Relaxed structures: Cs2PtI6

Films of Cs2PtI6 with (111) faces were cut to different thicknesses. Each has the bulk's composition, and bare surfaces. The in-plane lattice was held at the bulk's, and all atoms relaxed.

The (111) surface of Cs2PtI6 (Fm-3m), 6.5 Å film, relaxed in r2SCAN (VASP):
9
Lattice="8.1808 0 0 -4.0904 7.0848 0 0 0 16.2576" pbc="T T F"
I -1.905 3.623 6.56
I 1.905 3.623 6.56
I 0 6.923 6.56
Cs 0 0 6.67
Pt 0 4.723 8.129
Cs 4.09 2.362 9.588
I 0 2.523 9.697
I -1.905 5.823 9.697
I 1.905 5.823 9.697

The (111) surface of Cs2PtI6 (Fm-3m), 6.5 Å film, relaxed in PBEsol (GPAW):
9
Lattice="7.9834 0 0 -3.9917 6.9139 0 0 0 16.2576" pbc="T T F"
I -1.893 3.516 6.571
I 1.893 3.516 6.571
I 0 6.795 6.571
Cs 0 0 6.697
Pt 0 4.609 8.129
Cs 3.992 2.305 9.56
I 0 2.424 9.687
I -1.893 5.702 9.687
I 1.893 5.702 9.687

The (111) surface of Cs2PtI6 (Fm-3m), 13.0 Å film, relaxed in r2SCAN (VASP):
18
Lattice="8.1808 0 0 -4.0904 7.0848 0 0 0 22.7727" pbc="T T F"
I -1.913 3.619 6.482
I 1.913 3.619 6.482
I 0 6.932 6.482
Cs 0 0 6.572
Pt 0 4.723 8.031
I 0 2.527 9.61
I -1.902 5.821 9.61
I 1.902 5.821 9.61
Cs 4.09 2.362 9.689
Cs 0 4.723 13.083
I 2.189 1.264 13.162
I 5.992 1.264 13.162
I 4.09 4.558 13.162
Pt 4.09 2.362 14.742
Cs 0 0 16.201
I 4.09 0.153 16.291
I 2.178 3.466 16.291
I 6.003 3.466 16.291

The (111) surface of Cs2PtI6 (Fm-3m), 13.0 Å film, relaxed in PBEsol (GPAW):
18
Lattice="7.9834 0 0 -3.9917 6.9139 0 0 0 22.7727" pbc="T T F"
I -1.902 3.511 6.575
I 1.902 3.511 6.575
I 0 6.805 6.575
Cs 0 0 6.683
Pt 0 4.609 8.112
Cs 3.992 2.305 9.727
I 0 2.429 9.684
I -1.888 5.699 9.684
I 1.888 5.699 9.684
Cs 0 4.609 13.045
I 2.103 1.214 13.089
I 5.88 1.214 13.089
I 3.992 4.485 13.089
Pt 3.992 2.305 14.661
Cs 0 0 16.089
I 3.992 0.108 16.198
I 2.09 3.403 16.198
I 5.894 3.403 16.198

The (111) surface of Cs2PtI6 (Fm-3m), 19.5 Å film, relaxed in r2SCAN (VASP):
27
Lattice="8.1808 0 0 -4.0904 7.0848 0 0 0 29.2878" pbc="T T F"
I -1.913 3.619 6.391
I 1.913 3.619 6.391
I 0 6.932 6.391
Cs 0 0 6.475
Pt 0 4.723 7.939
I 0 2.527 9.518
I -1.902 5.821 9.518
I 1.902 5.821 9.518
Cs 4.09 2.362 9.611
Cs 0 4.723 12.98
I 2.182 1.26 13.083
I 5.999 1.26 13.083
I 4.09 4.566 13.083
Pt 4.09 2.362 14.644
I 4.09 0.158 16.205
I 2.182 3.464 16.205
I 5.999 3.464 16.205
Cs 0 0 16.308
Cs 4.09 2.362 19.677
I 0 2.196 19.77
I -2.189 5.987 19.77
I 2.189 5.987 19.77
Pt 0 0 21.349
Cs 0 4.723 22.813
I 1.913 1.105 22.897
I 6.268 1.105 22.897
I 4.09 4.876 22.897

The (111) surface of Cs2PtI6 (Fm-3m), 19.5 Å film, relaxed in PBEsol (GPAW):
27
Lattice="7.9834 0 0 -3.9917 6.9139 0 0 0 29.2878" pbc="T T F"
I -1.903 3.511 6.573
I 1.903 3.511 6.573
I 0 6.806 6.573
Cs 0 0 6.68
Pt 0 4.609 8.11
Cs 3.992 2.305 9.738
I 0 2.428 9.681
I -1.889 5.7 9.681
I 1.889 5.7 9.681
Cs 0 4.609 13.022
I 2.095 1.209 13.092
I 5.889 1.209 13.092
I 3.992 4.495 13.092
Pt 3.992 2.305 14.644
I 3.992 0.114 16.196
I 2.095 3.4 16.196
I 5.889 3.4 16.196
Cs 0 0 16.266
I 0 2.181 19.606
Cs 3.992 2.305 19.55
I -2.103 5.823 19.606
I 2.103 5.823 19.606
Pt 0 0 21.178
Cs 0 4.609 22.608
I 1.903 1.098 22.715
I 6.081 1.098 22.715
I 3.992 4.717 22.715
